Relaxed structures: Ge2SeTe

Shear strain was applied to Ge2SeTe between [100] and [010]. The strain is the decrease of the right angle between them, in hundredths of a radian. Indices refer to the conventional cell of the ordered crystal (Cm). On the hexagonal axes of the simpler crystal in which Ge and Se aren't told apart, [010] is of the type <11-20> and [100] is of the type <10-10>. Only the atoms relaxed in the strained cells.

Ge2SeTe (Cm), relaxed in PBEsol (ABINIT):
{"group": "Cm", "cell": {"a": 7.202, "b": 4.047, "c": 6.977, "beta": 109.03}, "sites": [["Ge", "2a", 0.002, 0, 0.0158], ["Ge", "2a", 0.4923, 0, 0.4828], ["Se", "2a", 0.2879, 0.5, 0.2621], ["Te", "2a", 0.2809, 0, 0.7603]]}
